Computed properties of InAl5SbAs5 (P3m1)

This crystal was derived from InAl5PAs5 (P3m1; itself made from AlAs by substitution) by replacing P by Sb.

Method
We optimised the atoms and lattice with plane-wave r2SCAN in VASP, keeping the symmetry. We then ran the hybrid HSE06 (VASP) on the result.

Computing times, on virtual CPUs of a shared Intel Xeon server
Method | k-points | One run
r2SCAN (VASP) | 7×7×1 | not given
r2SCAN (GPAW) | 7×7×1 | 4.7 min on 2 CPUs
r2SCAN+D3(BJ) (VASP) | 7×7×1 | not given
rMGGAC (VASP) | 7×7×1 | not given
M05-2X (VASP) | 4×4×1 | not given
HSE06 (VASP) | 4×4×1 | not given
One run is the wall time to compute the 12-atom cell from scratch, at fixed geometry with those k-points, plus any analysis of its bands, orbitals and charges, which differs between methods. Semilocal runs correct the energies, forces and stresses of HSE06 (VASP) for a coarse k-mesh, and a single run's time leaves them out.

Spin-orbit coupling is left out of the properties listed below, though the crystal holds Sb. The HSE06 k-mesh is coarse, which can put its gap about 0.1 eV off.

Structure
data_InAl5SbAs5
_symmetry_space_group_name_H-M 'P3m1'
_symmetry_Int_Tables_number 156
_cell_length_a 4.111
_cell_length_b 4.111
_cell_length_c 20.336
_cell_angle_alpha 90
_cell_angle_beta 90
_cell_angle_gamma 120
loop_
_atom_site_label
_atom_site_fract_x
_atom_site_fract_y
_atom_site_fract_z
Al1 0 0 0.0022
Al2 0.3333 0.6667 0.1624
Al3 0 0 0.3223
Al4 0 0 0.682
Al5 0.3333 0.6667 0.8419
Sb1 0.3333 0.6667 0.6311
As1 0 0 0.1236
As2 0.3333 0.6667 0.2839
As3 0 0 0.4429
As4 0 0 0.8033
As5 0.3333 0.6667 0.9634
In1 0.3333 0.6667 0.4929

Properties
Method | Band gap (eV) | Formation energy (eV/atom) | Volume per atom (Å³) | Harmonic-mean electron mass (m_e)
r2SCAN | 1.00 | −0.497 | 24.80 | 0.178
HSE06 | 1.28 | n/a | n/a | 0.181

In r2SCAN the gap is direct; the valence edge is mainly Sb p; the conduction edge is mainly Al s and As s. M05-2X typically makes a semiconductor's gap 2.1 eV too wide. The hybrid M05-2X in the program VASP disagrees on the band gap, giving 3.51 eV. Local-orbital LDA in the program PySCF disagrees on the band gap, giving 0.46 eV. The tight-binding model GFN1-xTB has no result, as it failed a test of convergence.

Stability
At 0 K, the machine-learned potential SevenNet-0 finds no imaginary vibration in a supercell of 48 atoms.